Crystal record: Sn4Pb9Si3 (P3m1)

Sn4Pb9Si3 was modelled from Sn4Ge9Si3 (P3m1; itself made from Ge by substitution) by replacing Ge by Pb.

Method
The geometry is from PBEsol (our DFT code, 420 eV cutoff) under symmetry constraints. Single-point runs followed with MS2 (VASP). Values from the machine-learned potential PET-MAD-S 1.6 follow a separate relaxation.

Computing times, on virtual CPUs of a shared Intel Xeon (Granite Rapids) server
Method | k-points | One run
PBEsol (our DFT code) | 8×8×1 | 5.2 min on 1 CPU
MS2 (VASP) | 8×8×1 | not given
PET-MAD-S 1.6 | n/a | under 1 s on 1 CPU
One run is the wall time to compute the 16-atom cell from scratch, at fixed geometry with those k-points, plus any analysis of its bands, orbitals and charges, which differs between methods.

A machine-learned potential finds that this structure, once disturbed, distorts and gains at least 83 meV per atom. The density of states is a broadened average over interpolated bands, and can be 20% or more from the value at the Fermi level itself.

Properties
Method | Formation energy (eV/atom) | Volume per atom (Å³) | Bulk modulus (GPa) | Density of states within 0.4 eV of E_F (states/eV per atom)
PBEsol | 0.329 | 34.94 | n/a | 0.33
PET-MAD-S 1.6 | 0.257 | 35.60 | 38 | n/a
MS2 | n/a | n/a | n/a | 0.29

It has no band gap in PBEsol.

Stability
At 0 K, PET-MAD-S 1.6 finds a vibration that is very soft or unstable. In PBEsol it is unstable against its elements.

Structure
The crystal is trigonal, P3m1 (No. 156), with a = 4.560 Å, c = 31.047 Å. Its sites are Si 1b (1/3, 2/3, 0.1714), 1b (1/3, 2/3, 0.6673), 1b (1/3, 2/3, 0.5910); Pb 1a (0, 0, 0.2883), 1a (0, 0, 0.4683), 1a (0, 0, 0.0425), 1c (2/3, 1/3, 0.3298), 1c (2/3, 1/3, 0.4263), 1b (1/3, 2/3, 0.0842), 1a (0, 0, 0.6938), 1a (0, 0, 0.5643), 1c (2/3, 1/3, 0.8234); Sn 1a (0, 0, 0.1948), 1a (0, 0, 0.7873), 1a (0, 0, 0.9497), 1c (2/3, 1/3, 0.9176).